Monoclinic HfSc3Ga2Al2 from first principles

This crystal was built from Ti2GaAl (Cmmm; itself made from TiAl by substitution) by replacing Ti by Sc, then replacing 25% of the Sc by Hf in an ordered pattern.

Structure relaxed by PBE in the program GPAW. Relaxed separately: the machine-learned potential MACE-MPA-0.

Computing times, on virtual CPUs of a shared server
Method | k-points | One run
PBE (GPAW) | 9×9×9 | 8.1 min on 6 CPUs
MACE-MPA-0 | n/a | under 1 s on 1 CPU
One run is the wall time to compute the 8-atom cell from scratch, at fixed geometry with those k-points, plus any analysis of its bands, orbitals and charges, which differs between methods.

A machine-learned potential finds that this structure, once disturbed, distorts and gains at least 9 meV per atom. The density of states is a broadened average over interpolated bands, and can be 20% or more from the value at the Fermi level itself.

The crystal is monoclinic (C2/m). Its primitive cell in extended XYZ format, in Å:
8
Lattice="-3.0892 3.9917 3.0886 -3.0892 -3.9917 -3.0886 3.0892 -3.9847 3.0798" pbc="T T T"
Al 0 0.003 3.084
Al 0 -3.988 -0.004
Hf -1.545 1.996 1.544
Sc -1.545 -1.996 -1.544
Sc -1.545 -1.992 1.54
Sc 1.545 -1.992 1.54
Ga 0 0 0
Ga -3.089 0 0

Formation energy (eV/atom): PBE gives −0.457, MACE-MPA-0 gives −0.471
Volume per atom (Å³): PBE gives 19.00, MACE-MPA-0 gives 18.85
Bulk modulus (GPa): MACE-MPA-0 gives 83
Density of states within 0.4 eV of E_F (states/eV per atom): PBE gives 0.77

It has no band gap in PBE, and the states at the Fermi level are mainly Sc d and Hf d.

At 0 K, MACE-MPA-0 finds it unstable, with imaginary vibration at the zone centre (down to 45i cm⁻¹).